Relaxed structures: Bi2Sb2Ga2Te9

In Bi2Sb2Ga2Te9, a fraction x of the Bi atoms was replaced by In. Every composition used one cell of 15 atoms with 2 of these sites, and the atoms and the lattice relaxed.

Bi2Sb2Ga2Te9 (C2/m), relaxed in rev-vdW-DF2 (VASP):
{"group": "C2/m", "cell": {"a": 20.254, "b": 4.244, "c": 13.794, "beta": 126.71}, "sites": [["Bi", "4i", 0.0299, 0, 0.856], ["Ga", "4i", 0.1236, 0.5, 0.4538], ["Sb", "4i", 0.1963, 0.5, 0.2037], ["Te", "2b", 0, 0.5, 0], ["Te", "4i", 0.0459, 0.5, 0.7122], ["Te", "4i", 0.1264, 0, 0.5894], ["Te", "4i", 0.165, 0, 0.3467], ["Te", "4i", 0.2214, 0, 0.0737]]}
